Relaxed structures: HfZrO4

One point defect at a time was put into strained HfZrO4: O vacancy (10-fold site); Hf vacancy. The perfect cell has 48 atoms. Its lattice was held, and the atoms relaxed.

HfZrO4 (P-4m2), under +2.4% of biaxial strain in the (001) plane, relaxed in LDA:
{"group": "P-4m2", "cell": {"a": 3.632, "c": 5.059}, "sites": [["Hf", "1a", 0, 0, 0], ["O", "2g", 0, 0.5, 0.2002], ["O", "2g", 0, 0.5, 0.7028], ["Zr", "1c", 0.5, 0.5, 0.5]]}

A neutral O vacancy (10-fold site) in HfZrO4 (P-4m2), under +2.4% of biaxial strain in the (001) plane, 48-atom cell, relaxed in LDA:
{"group": "Fmm2", "cell": {"a": 14.529, "b": 14.529, "c": 10.118}, "sites": [["Hf", "8c", 0, 0.1218, 0.1296], ["Hf", "8c", 0, 0.1312, 0.6187], ["Hf", "16e", 0.2491, 0.1243, 0.1262], ["O", "4a", 0, 0, 0.0136], ["O", "4a", 0, 0, 0.2737], ["O", "4a", 0, 0, 0.539], ["O", "8b", 0.25, 0.25, 0.0258], ["O", "8b", 0.25, 0.25, 0.2736], ["O", "8c", 0, 0.2405, 0.0203], ["O", "8c", 0, 0.25, 0.7693], ["O", "8d", 0.2324, 0, 0.5331], ["O", "8d", 0.2481, 0, 0.2786], ["O", "16e", 0.1176, 0.1298, 0.474], ["O", "16e", 0.1229, 0.1209, 0.7248], ["O", "16e", 0.1249, 0.1245, 0.225], ["O", "16e", 0.1334, 0.1208, 0.9765], ["Zr", "8d", 0.1194, 0, 0.8668], ["Zr", "8d", 0.1259, 0, 0.3802], ["Zr", "16e", 0.125, 0.246, 0.8755]]}

A neutral Hf vacancy in HfZrO4 (P-4m2), under +2.4% of biaxial strain in the (001) plane, 48-atom cell, spin-polarized, relaxed in LDA:
{"group": "I-42m", "cell": {"a": 10.274, "c": 10.118}, "sites": [["Hf", "2b", 0, 0, 0.5], ["Hf", "4c", 0, 0.5, 0], ["Hf", "8i", 0.2489, 0.2489, 0.0028], ["O", "8i", 0.1213, 0.1213, 0.4], ["O", "8i", 0.1294, 0.1294, 0.8902], ["O", "8i", 0.1297, 0.1297, 0.653], ["O", "8i", 0.1424, 0.1424, 0.1488], ["O", "16j", 0.1178, 0.3772, 0.6033], ["O", "16j", 0.1296, 0.3691, 0.8542], ["Zr", "16j", 0.0031, 0.2509, 0.2467]]}
